Relaxed structures: LaMnAl11

In LaMnAl11, one Al atom in 22 (next to 10 Al) was replaced by Ni, Zn or Hg. All runs used one cell of 26 atoms, in which the atoms and the lattice relaxed.

LaMnAl11 (P-1), relaxed in r2SCAN:
{"group": "P-1", "cell": {"a": 5.21, "b": 6.837, "c": 7.103, "alpha": 82.27, "beta": 69.31, "gamma": 67.61}, "sites": [["Al", "1b", 0, 0, 0.5], ["Al", "1c", 0, 0.5, 0], ["Al", "1e", 0.5, 0.5, 0], ["Al", "2i", 0.0263, 0.3437, 0.6361], ["Al", "2i", 0.2829, 0.2176, 0.2333], ["Al", "2i", 0.3699, 0.6561, 0.6363], ["Al", "2i", 0.4996, 0.2177, 0.7666], ["La", "1a", 0, 0, 0], ["Mn", "1f", 0.5, 0, 0.5]]}

LaMnAl11 (P-1), relaxed in PBEsol:
{"group": "P-1", "cell": {"a": 5.213, "b": 6.827, "c": 7.09, "alpha": 82.25, "beta": 69.32, "gamma": 67.57}, "sites": [["Al", "1b", 0, 0, 0.5], ["Al", "1c", 0, 0.5, 0], ["Al", "1e", 0.5, 0.5, 0], ["Al", "2i", 0.0277, 0.3425, 0.6361], ["Al", "2i", 0.2856, 0.2157, 0.2309], ["Al", "2i", 0.3697, 0.6574, 0.6363], ["Al", "2i", 0.4988, 0.2159, 0.7689], ["La", "1a", 0, 0, 0], ["Mn", "1f", 0.5, 0, 0.5]]}

LaMnAl11 (P-1), relaxed in r2SCAN+rVV10:
{"group": "P-1", "cell": {"a": 5.202, "b": 6.828, "c": 7.088, "alpha": 82.26, "beta": 69.3, "gamma": 67.62}, "sites": [["Al", "1b", 0, 0, 0.5], ["Al", "1c", 0, 0.5, 0], ["Al", "1e", 0.5, 0.5, 0], ["Al", "2i", 0.026, 0.3438, 0.6363], ["Al", "2i", 0.2834, 0.2172, 0.2327], ["Al", "2i", 0.3696, 0.656, 0.6364], ["Al", "2i", 0.4994, 0.2174, 0.7671], ["La", "1a", 0, 0, 0], ["Mn", "1f", 0.5, 0, 0.5]]}

LaMnAl11 (P-1), relaxed in HSE06:
{"group": "P-1", "cell": {"a": 5.226, "b": 6.827, "c": 7.135, "alpha": 82.28, "beta": 69.4, "gamma": 67.5}, "sites": [["Al", "1b", 0, 0, 0.5], ["Al", "1c", 0, 0.5, 0], ["Al", "1e", 0.5, 0.5, 0], ["Al", "2i", 0.0305, 0.3414, 0.6352], ["Al", "2i", 0.2836, 0.2167, 0.234], ["Al", "2i", 0.3719, 0.6588, 0.635], ["Al", "2i", 0.4998, 0.2163, 0.7663], ["La", "1a", 0, 0, 0], ["Mn", "1f", 0.5, 0, 0.5]]}

LaMnAl11 (P-1), relaxed in HSE03:
{"group": "P-1", "cell": {"a": 5.229, "b": 6.832, "c": 7.139, "alpha": 82.29, "beta": 69.41, "gamma": 67.51}, "sites": [["Al", "1b", 0, 0, 0.5], ["Al", "1c", 0, 0.5, 0], ["Al", "1e", 0.5, 0.5, 0], ["Al", "2i", 0.0301, 0.3417, 0.6353], ["Al", "2i", 0.2836, 0.2167, 0.234], ["Al", "2i", 0.3718, 0.6585, 0.635], ["Al", "2i", 0.4997, 0.2163, 0.7664], ["La", "1a", 0, 0, 0], ["Mn", "1f", 0.5, 0, 0.5]]}

Ni substituting for Al (next to 10 Al) in LaMnAl11 (P-1), 1 in 22, relaxed in r2SCAN:
26
Lattice="-2.6262 -6.3636 -0.0115 -2.7043 -0.0287 -6.4916 7.7169 -6.297 -0.0083" pbc="T T T"
Al 1.222 -9.585 -6.486
Al 2.486 -7.761 -5.054
Al -2.801 -4.977 -5.076
Al -2.793 -7.752 -5.009
Al 2.409 -4.986 -5.022
Al 2.564 -10.487 -4.189
Al 5.079 -8.518 -4.156
Al 0.029 -8.542 -4.146
Al -0.07 -4.165 -4.141
Al -1.406 -6.357 -3.267
Mn 1.193 -6.345 -3.256
Al 3.792 -6.333 -3.244
Mn -1.352 -0.014 -3.246
Al 2.457 -8.524 -2.37
Al -2.692 -4.171 -2.355
Al 2.358 -4.148 -2.365
Al -0.178 -2.202 -2.323
Al -0.022 -7.704 -1.49
Al -0.1 -4.928 -1.457
Al 5.179 -4.937 -1.502
Al 5.187 -7.713 -1.435
La 2.545 -6.33 -0.01
Ni -1.313 -3.182 -0.006
Al 1.165 -3.104 -0.025
Al 3.858 -3.149 -0.004
La 0 0 0

Ni substituting for Al (next to 10 Al) in LaMnAl11 (P-1), 1 in 22, relaxed in PBEsol:
26
Lattice="-2.6307 -6.3556 -0.0192 -2.7125 -0.0352 -6.4799 7.7124 -6.2819 -0.003" pbc="T T T"
Al 1.212 -9.581 -6.474
Al 2.478 -7.745 -5.054
Al -2.817 -4.986 -5.087
Al -2.807 -7.736 -5.018
Al 2.394 -4.998 -5.027
Al 2.553 -10.48 -4.186
Al 0.022 -8.523 -4.142
Al 5.071 -8.496 -4.147
Al -0.078 -4.168 -4.139
Al -1.414 -6.351 -3.269
Mn 1.185 -6.336 -3.251
Al 3.783 -6.321 -3.233
Mn -1.356 -0.018 -3.24
Al 2.447 -8.504 -2.363
Al -2.701 -4.177 -2.355
Al 2.348 -4.15 -2.36
Al -0.184 -2.192 -2.316
Al -0.025 -7.674 -1.475
Al 5.176 -4.937 -1.484
Al 5.186 -7.686 -1.415
Al -0.109 -4.928 -1.449
La 2.541 -6.319 -0.011
Ni -1.315 -3.178 -0.01
Al 1.157 -3.092 -0.029
Al 3.856 -3.141 -0.002
La 0 0 0

Ni substituting for Al (next to 10 Al) in LaMnAl11 (P-1), 1 in 22, relaxed in r2SCAN+rVV10:
26
Lattice="-2.6202 -6.3548 -0.0107 -2.6977 -0.0281 -6.4783 7.7027 -6.2898 -0.0096" pbc="T T T"
Al 1.221 -9.572 -6.474
Al -2.794 -4.971 -5.067
Al -2.785 -7.74 -5.001
Al 2.482 -7.749 -5.046
Al 2.406 -4.98 -5.014
Al 2.561 -10.473 -4.182
Al 5.069 -8.508 -4.151
Al 0.028 -8.53 -4.139
Al -0.07 -4.16 -4.134
Al -1.402 -6.348 -3.259
Mn 1.192 -6.336 -3.249
Al 3.786 -6.325 -3.239
Mn -1.349 -0.014 -3.239
Al 2.454 -8.513 -2.365
Al 2.357 -4.143 -2.36
Al -2.684 -4.165 -2.348
Al -0.176 -2.199 -2.317
Al -0.021 -7.692 -1.485
Al -0.098 -4.924 -1.452
Al 5.17 -4.933 -1.498
Al 5.179 -7.702 -1.432
La 2.541 -6.322 -0.01
Ni -1.31 -3.177 -0.005
Al 1.163 -3.101 -0.025
Al 3.851 -3.145 -0.005
La 0 0 0

Ni substituting for Al (next to 10 Al) in LaMnAl11 (P-1), 1 in 22, relaxed in HSE06:
26
Lattice="-2.6435 -6.3568 -0.0239 -2.7334 -0.0367 -6.4981 7.755 -6.285 0.0027" pbc="T T T"
Al 1.218 -9.591 -6.481
Al 2.493 -7.755 -5.064
Al -2.836 -4.985 -5.096
Al -2.832 -7.74 -5.023
Al 2.396 -5.008 -5.034
Al 2.579 -10.485 -4.188
Al 0.037 -8.516 -4.14
Al 5.099 -8.499 -4.147
Al -0.085 -4.176 -4.147
Al -1.431 -6.353 -3.275
Mn 1.189 -6.339 -3.26
Al 3.809 -6.325 -3.245
Mn -1.367 -0.018 -3.249
Al 2.463 -8.503 -2.372
Al -2.721 -4.179 -2.372
Al 2.341 -4.162 -2.379
Al -0.201 -2.194 -2.331
Al -0.018 -7.671 -1.485
Al -0.115 -4.924 -1.455
Al 5.21 -4.938 -1.496
Al 5.214 -7.694 -1.424
La 2.556 -6.321 -0.011
Ni -1.322 -3.178 -0.012
Al 1.16 -3.087 -0.038
Al 3.877 -3.143 0.001
La 0 0 0

Ni substituting for Al (next to 10 Al) in LaMnAl11 (P-1), 1 in 22, relaxed in HSE03:
26
Lattice="-2.6448 -6.3621 -0.0235 -2.7335 -0.0368 -6.5067 7.7536 -6.2882 0.0032" pbc="T T T"
Al 1.215 -9.596 -6.492
Al 2.491 -7.76 -5.069
Al -2.838 -4.989 -5.101
Al -2.832 -7.746 -5.029
Al 2.396 -5.008 -5.038
Al 2.572 -10.492 -4.194
Al 5.099 -8.504 -4.152
Al -0.084 -4.177 -4.152
Al 0.033 -8.524 -4.147
Al -1.431 -6.358 -3.28
Mn 1.188 -6.344 -3.263
Mn -1.367 -0.018 -3.253
Al 3.806 -6.329 -3.247
Al 2.46 -8.51 -2.375
Al -2.724 -4.183 -2.375
Al 2.342 -4.163 -2.38
Al -0.197 -2.195 -2.333
Al -0.02 -7.679 -1.489
Al -0.115 -4.927 -1.458
Al 5.207 -4.941 -1.498
Al 5.213 -7.699 -1.426
La 2.554 -6.325 -0.01
Ni -1.322 -3.181 -0.012
Al 1.16 -3.091 -0.035
Al 3.877 -3.144 0.002
La 0 0 0

Zn substituting for Al (next to 10 Al) in LaMnAl11 (P-1), 1 in 22, relaxed in r2SCAN:
26
Lattice="-2.624 -6.3378 -0.0095 -2.7107 -0.023 -6.603 7.7799 -6.2999 -0.0211" pbc="T T T"
Al 1.187 -9.516 -6.624
Al -2.757 -7.721 -5.09
Al 2.471 -7.713 -5.1
Al -2.764 -4.973 -5.107
Al 2.454 -4.955 -5.084
Al 2.561 -10.484 -4.229
Al 0.012 -8.516 -4.222
Al -0.014 -4.156 -4.211
Al -2.576 -2.19 -4.183
Al -1.378 -6.333 -3.319
Mn 1.223 -6.33 -3.317
Al 3.823 -6.328 -3.315
Mn -1.355 -0.011 -3.301
Al 5.021 -10.471 -2.45
Al 2.459 -8.505 -2.422
Al 2.433 -4.145 -2.412
Al -0.116 -2.176 -2.405
Al -0.009 -7.706 -1.549
Al 5.209 -7.688 -1.527
Al -0.026 -4.948 -1.533
Al 5.202 -4.939 -1.544
La 2.578 -6.319 -0.015
Zn -1.312 -3.169 -0.005
Al 1.258 -3.145 -0.009
Al 3.89 -3.15 -0.011
La 0 0 0

Zn substituting for Al (next to 10 Al) in LaMnAl11 (P-1), 1 in 22, relaxed in PBEsol:
26
Lattice="-2.626 -6.3273 -0.0134 -2.7177 -0.025 -6.5886 7.7832 -6.2883 -0.0162" pbc="T T T"
Al 1.184 -9.504 -6.608
Al -2.767 -7.7 -5.095
Al 2.468 -7.691 -5.103
Al -2.775 -4.977 -5.114
Al 2.447 -4.961 -5.087
Al 2.565 -10.474 -4.223
Al 0.013 -8.495 -4.214
Al -0.015 -4.158 -4.202
Al -2.584 -2.18 -4.178
Al -1.382 -6.325 -3.315
Mn 1.22 -6.32 -3.309
Al 3.822 -6.316 -3.303
Mn -1.359 -0.013 -3.294
Al 5.023 -10.461 -2.44
Al 2.455 -8.483 -2.416
Al 2.427 -4.146 -2.404
Al -0.125 -2.167 -2.395
Al -0.008 -7.68 -1.531
Al 5.214 -7.663 -1.504
Al -0.028 -4.95 -1.516
Al 5.206 -4.941 -1.523
La 2.579 -6.308 -0.015
Zn -1.313 -3.164 -0.007
Al 1.256 -3.137 -0.01
Al 3.892 -3.144 -0.008
La 0 0 0

Zn substituting for Al (next to 10 Al) in LaMnAl11 (P-1), 1 in 22, relaxed in r2SCAN+rVV10:
26
Lattice="-2.6196 -6.3301 -0.0097 -2.7071 -0.0229 -6.5855 7.7671 -6.2922 -0.02" pbc="T T T"
Al 1.185 -9.505 -6.606
Al -2.753 -7.71 -5.08
Al 2.467 -7.702 -5.09
Al -2.76 -4.968 -5.097
Al 2.449 -4.951 -5.075
Al 2.557 -10.471 -4.218
Al 0.011 -8.506 -4.211
Al -0.016 -4.151 -4.201
Al -2.574 -2.187 -4.174
Al -1.376 -6.326 -3.31
Mn 1.22 -6.323 -3.308
Al 3.817 -6.32 -3.305
Mn -1.354 -0.011 -3.293
Al 5.015 -10.458 -2.441
Al 2.456 -8.495 -2.415
Al 2.43 -4.139 -2.404
Al -0.116 -2.174 -2.397
Al -0.009 -7.694 -1.541
Al 5.201 -7.677 -1.518
Al -0.026 -4.943 -1.525
Al 5.193 -4.935 -1.536
La 2.574 -6.311 -0.015
Zn -1.31 -3.165 -0.005
Al 1.256 -3.14 -0.009
Al 3.884 -3.146 -0.01
La 0 0 0

Zn substituting for Al (next to 10 Al) in LaMnAl11 (P-1), 1 in 22, relaxed in HSE06:
26
Lattice="-2.6339 -6.3252 -0.0106 -2.728 -0.0211 -6.6387 7.8125 -6.2886 -0.0125" pbc="T T T"
Al 1.181 -9.494 -6.654
Al -2.774 -7.7 -5.111
Al 2.472 -7.686 -5.119
Al -2.779 -4.974 -5.129
Al 2.455 -4.95 -5.103
Al 2.585 -10.478 -4.24
Al 0.021 -8.482 -4.233
Al -0.005 -4.163 -4.223
Al -2.579 -2.171 -4.2
Al -1.388 -6.321 -3.33
Mn 1.225 -6.317 -3.331
Al 3.838 -6.314 -3.331
Mn -1.364 -0.011 -3.319
Al 5.03 -10.464 -2.461
Al 2.456 -8.472 -2.439
Al 2.429 -4.153 -2.428
Al -0.134 -2.157 -2.422
Al -0.005 -7.684 -1.559
Al 5.225 -4.935 -1.551
Al 5.229 -7.661 -1.533
Al -0.021 -4.949 -1.542
La 2.589 -6.307 -0.012
Zn -1.317 -3.163 -0.005
Al 1.269 -3.141 -0.007
Al 3.906 -3.144 -0.006
La 0 0 0

Zn substituting for Al (next to 10 Al) in LaMnAl11 (P-1), 1 in 22, relaxed in HSE03:
26
Lattice="-2.6348 -6.3295 -0.0109 -2.7291 -0.0213 -6.6448 7.8158 -6.2932 -0.0128" pbc="T T T"
Al 1.182 -9.501 -6.661
Al -2.775 -7.705 -5.116
Al 2.472 -7.692 -5.124
Al -2.78 -4.977 -5.133
Al 2.457 -4.954 -5.108
Al 2.584 -10.484 -4.244
Al 0.02 -8.49 -4.238
Al -0.006 -4.164 -4.228
Al -2.581 -2.174 -4.205
Al -1.388 -6.326 -3.334
Mn 1.226 -6.322 -3.334
Al 3.84 -6.318 -3.334
Mn -1.365 -0.011 -3.322
Al 5.033 -10.471 -2.463
Al 2.458 -8.48 -2.44
Al 2.432 -4.155 -2.43
Al -0.132 -2.16 -2.424
Al -0.005 -7.69 -1.56
Al 5.227 -4.939 -1.553
Al 5.232 -7.667 -1.535
Al -0.021 -4.952 -1.545
La 2.591 -6.311 -0.012
Zn -1.317 -3.165 -0.005
Al 1.27 -3.143 -0.007
Al 3.908 -3.147 -0.006
La 0 0 0

Hg substituting for Al (next to 10 Al) in LaMnAl11 (P-1), 1 in 22, relaxed in r2SCAN:
26
Lattice="-2.6493 -6.3621 -0.0009 -2.75 -0.0087 -6.6581 7.8527 -6.3229 0.0087" pbc="T T T"
Al -1.408 -3.198 -6.632
Al -2.777 -7.719 -5.13
Al 2.423 -7.7 -5.095
Al -2.779 -5.014 -5.111
Al 2.473 -4.948 -5.094
Al 2.535 -10.547 -4.186
Al -0.026 -8.533 -4.232
Al -0.009 -4.164 -4.223
Al -2.512 -2.18 -4.168
Al 3.848 -6.361 -3.343
Al -1.394 -6.333 -3.307
Mn 1.227 -6.347 -3.325
Mn -1.375 -0.004 -3.329
Al 4.966 -10.513 -2.482
Al -0.082 -2.147 -2.464
Al 2.462 -8.529 -2.428
Al 2.479 -4.161 -2.418
Al -0.02 -7.746 -1.556
Al 0.03 -4.994 -1.555
Al 5.232 -7.68 -1.54
Al 5.23 -4.975 -1.52
Al 3.862 -9.496 -0.018
La 2.602 -6.343 0.004
Hg -1.325 -3.181 0
Al 3.926 -3.161 0.004
La 0 0 0

Hg substituting for Al (next to 10 Al) in LaMnAl11 (P-1), 1 in 22, relaxed in PBEsol:
26
Lattice="-2.6439 -6.3543 -0.0012 -2.7592 -0.0028 -6.6392 7.8604 -6.3251 0.022" pbc="T T T"
Al -1.416 -3.195 -6.606
Al -2.784 -7.702 -5.125
Al 2.423 -7.674 -5.096
Al -2.782 -5.02 -5.11
Al 2.471 -4.949 -5.087
Al 2.561 -10.541 -4.169
Al -0.019 -8.517 -4.217
Al -0.009 -4.169 -4.202
Al -2.538 -2.167 -4.163
Al 3.851 -6.352 -3.325
Al -1.393 -6.33 -3.293
Mn 1.229 -6.341 -3.309
Mn -1.38 -0.001 -3.32
Al 4.995 -10.515 -2.455
Al 2.467 -8.513 -2.416
Al 2.476 -4.165 -2.401
Al -0.104 -2.141 -2.449
Al -0.014 -7.734 -1.532
Al 5.24 -7.662 -1.508
Al 0.034 -5.008 -1.523
Al 5.242 -4.98 -1.493
Al 3.874 -9.487 -0.012
La 2.608 -6.34 0.01
Hg -1.322 -3.177 -0.001
Al 3.93 -3.163 0.011
La 0 0 0

Hg substituting for Al (next to 10 Al) in LaMnAl11 (P-1), 1 in 22, relaxed in r2SCAN+rVV10:
26
Lattice="-2.6436 -6.3554 -0.0015 -2.7468 -0.0082 -6.6371 7.8402 -6.3181 0.0106" pbc="T T T"
Al -1.408 -3.194 -6.612
Al -2.773 -7.71 -5.118
Al 2.42 -7.69 -5.083
Al -2.774 -5.01 -5.099
Al 2.469 -4.945 -5.082
Al 2.533 -10.535 -4.174
Al -0.025 -8.526 -4.22
Al -0.012 -4.16 -4.21
Al -2.515 -2.178 -4.157
Al 3.841 -6.354 -3.33
Al -1.392 -6.328 -3.298
Mn 1.225 -6.341 -3.314
Mn -1.373 -0.004 -3.319
Al 4.964 -10.504 -2.471
Al -0.083 -2.147 -2.454
Al 2.461 -8.522 -2.418
Al 2.475 -4.156 -2.408
Al -0.019 -7.736 -1.547
Al 5.224 -7.671 -1.529
Al 0.029 -4.991 -1.545
Al 5.223 -4.972 -1.51
Al 3.858 -9.487 -0.016
La 2.598 -6.337 0.005
Hg -1.322 -3.178 -0.001
Al 3.92 -3.159 0.005
La 0 0 0

Hg substituting for Al (next to 10 Al) in LaMnAl11 (P-1), 1 in 22, relaxed in HSE06:
26
Lattice="-2.6532 -6.3498 -0.0012 -2.7653 -0.0042 -6.6941 7.8753 -6.3152 0.0218" pbc="T T T"
Al -1.417 -3.195 -6.651
Al -2.791 -7.701 -5.147
Al 2.425 -7.67 -5.117
Al -2.794 -5.018 -5.133
Al 2.477 -4.935 -5.109
Al 2.572 -10.538 -4.195
Al -0.016 -8.5 -4.244
Al -0.003 -4.174 -4.228
Al -2.525 -2.16 -4.186
Al 3.862 -6.345 -3.363
Al -1.406 -6.325 -3.31
Mn 1.228 -6.335 -3.337
Mn -1.383 -0.002 -3.347
Al 4.981 -10.509 -2.488
Al -0.115 -2.131 -2.479
Al 2.459 -8.495 -2.446
Al 2.473 -4.17 -2.429
Al -0.02 -7.734 -1.565
Al 0.032 -4.999 -1.557
Al 5.251 -7.651 -1.54
Al 5.247 -4.968 -1.526
Al 3.873 -9.474 -0.022
La 2.611 -6.332 0.01
Hg -1.327 -3.175 -0.001
Al 3.938 -3.158 0.011
La 0 0 0

Hg substituting for Al (next to 10 Al) in LaMnAl11 (P-1), 1 in 22, relaxed in HSE03:
26
Lattice="-2.6553 -6.3545 -0.0016 -2.7665 -0.0051 -6.7001 7.8793 -6.319 0.0207" pbc="T T T"
Al -1.417 -3.198 -6.659
Al -2.792 -7.707 -5.153
Al 2.425 -7.676 -5.12
Al -2.795 -5.021 -5.138
Al 2.477 -4.94 -5.115
Al 2.57 -10.544 -4.2
Al -0.017 -8.508 -4.249
Al -0.003 -4.176 -4.234
Al -2.526 -2.163 -4.19
Al 3.863 -6.349 -3.365
Mn -1.383 -0.003 -3.35
Al -1.406 -6.329 -3.316
Mn 1.229 -6.339 -3.34
Al 4.984 -10.516 -2.491
Al -0.112 -2.134 -2.481
Al 2.461 -8.503 -2.447
Al 2.475 -4.171 -2.432
Al -0.02 -7.738 -1.566
Al 0.032 -5.002 -1.561
Al 5.253 -7.658 -1.543
Al 5.25 -4.972 -1.528
Al 3.875 -9.48 -0.022
La 2.612 -6.337 0.01
Hg -1.328 -3.177 -0.001
Al 3.94 -3.159 0.01
La 0 0 0
